Crystal record: Cr4Ta4Si7 (I4/mmm)

The starting structure is that of Co4Ta4Si7 (I4/mmm), with Co replaced by Cr.

VASP relaxed the atoms and the lattice in PBE, with PBE PAW potentials (Si, Cr_pv, Ta_pv), a 520 eV cutoff, Gaussian smearing of 0.1 eV and 6×6×6 k-points along the computed cell's own vectors. The spins are collinear and spin–orbit coupling is left out, so no moment has an orbital part. An atom's moment is the part within a sphere round it, so the atoms' moments needn't add up to the cell's.

Computing times, on virtual CPUs of a shared Intel Xeon server
Method | k-points | Work | Runs | Total CPU time
PBE (VASP) | 6×6×6 | 1 cell of 30 atoms, relaxed | 4 | 11 h
A total includes any relaxation, mostly from another method's geometry, and further runs for band edges, spin states, other properties or references, whose cells and meshes can differ.

The PBE formation energy is against the pure elements, each relaxed by the same method, and has no fitted corrections. In a test on known compounds, such values lay typically 0.05 eV per atom from measured enthalpies, and over 0.18 in one case of ten. It doesn't show whether the crystal is stable against other compounds.

The crystal is tetragonal (I4/mmm). Its 30-atom cell in POSCAR format:
Cr4Ta4Si7
1.0
-6.4916 6.4916 2.4547
6.4916 -6.4916 2.4547
6.4916 6.4916 -2.4547
Si Cr Ta
14 8 8
Direct
0.5 0.0921 0.5921
0.5 0.9079 0.4079
0.9079 0.5 0.4079
0.0921 0.5 0.5921
0.7509 0.7509 0
0.2491 0.2491 0
0.2957 0.2957 0.5915
0.7043 0.7043 0.4085
0.7043 0.2957 0
0.2957 0.7043 0
0 0.2896 0.2896
0 0.7104 0.7104
0.7104 0 0.7104
0.2896 0 0.2896
0.4002 0.9002 0.8003
0.0998 0.5998 0.1997
0.0998 0.9002 0.5
0.4002 0.5998 0.5
0.5998 0.4002 0.5
0.9002 0.0998 0.5
0.9002 0.4002 0.8003
0.5998 0.0998 0.1997
0.1351 0.1351 0.2703
0.8649 0.8649 0.7297
0.8649 0.1351 0
0.1351 0.8649 0
0.5 0.3097 0.8097
0.5 0.6903 0.1903
0.6903 0.5 0.1903
0.3097 0.5 0.8097

Spin moments in μB, in the same order of atoms:
PBE: 0.00 0.00 0.00 0.00 0.00 0.00 0.00 0.00 0.00 0.00 0.00 0.00 0.00 0.00 0.00 0.00 0.00 0.00 0.00 0.00 0.00 0.00 0.00 0.00 0.00 0.00 0.00 0.00 0.00 0.00

Net spin moment of the 30-atom cell: PBE gives 0.00 μB
Formation energy: PBE gives −0.431 eV/atom
Volume: PBE gives 13.79 Å³ per atom

In PBE the state given has no atom with a moment of 0.1 μB or more, and no gap or one of under 0.1 eV. Its spins started with sizes of 3 μB on Cr. The crystal was first relaxed from a start with parallel spins, and two other patterns of signs were then tried at that geometry. Both ended with much the same moments as the first. An order that wasn't tried may lie lower. The relaxation kept the symmetry of the atoms and their starting spins. Any distortions of under 0.02 Å were then averaged out.